Relaxed structures: C

The amount of N in strained C was varied, by putting it in place of one C atom in cells of 64, 32 and 16 atoms. In each cell the atoms and the lattice normal to the strained plane relaxed.

N substituting for C in C (R-3m), under -0.75% of biaxial strain in the (0001) plane, 1.56% N, relaxed in rev-vdW-DF2 (VASP):
{"group": "R3m", "cell": {"a": 9.788, "c": 19.872}, "sites": [["C", "3a", 0, 0, 0.0414], ["C", "3a", 0, 0, 0.2089], ["C", "3a", 0, 0, 0.7088], ["C", "9b", 0, 0.5, 0.0418], ["C", "9b", 0, 0.5, 0.7081], ["C", "9b", 0.0001, 0.5, 0.5417], ["C", "9b", 0.0833, 0.1667, 0.3752], ["C", "9b", 0.0834, 0.1667, 0.7086], ["C", "9b", 0.0834, 0.1668, 0.2089], ["C", "9b", 0.0835, 0.167, 0.8743], ["C", "9b", 0.1652, 0.0826, 0.5416], ["C", "9b", 0.1666, 0.0833, 0.0414], ["C", "9b", 0.1667, 0.0833, 0.3751], ["C", "9b", 0.1668, 0.3336, 0.5414], ["C", "9b", 0.1669, 0.0835, 0.8743], ["C", "18c", 0, 0.25, 0.7085], ["C", "18c", 0.0003, 0.249, 0.5418], ["C", "18c", 0.0007, 0.2505, 0.2086], ["C", "18c", 0.0834, 0.4167, 0.7082], ["N", "3a", 0, 0, 0.5413]]}

N substituting for C in C (R-3m), under -0.75% of biaxial strain in the (0001) plane, 3.12% N, relaxed in rev-vdW-DF2 (VASP):
{"group": "R3m", "cell": {"a": 9.788, "c": 9.884}, "sites": [["C", "3a", 0, 0, 0.0415], ["C", "9b", 0.0004, 0.5002, 0.0417], ["C", "9b", 0.0827, 0.1655, 0.7079], ["C", "9b", 0.0835, 0.1671, 0.3753], ["C", "9b", 0.1667, 0.0834, 0.0417], ["C", "9b", 0.1668, 0.3335, 0.0419], ["C", "9b", 0.1671, 0.0835, 0.3751], ["C", "18c", 0.0835, 0.4161, "17/24"], ["C", "18c", 0.0845, 0.4178, 0.375], ["N", "3a", 0, 0, 0.7076]]}
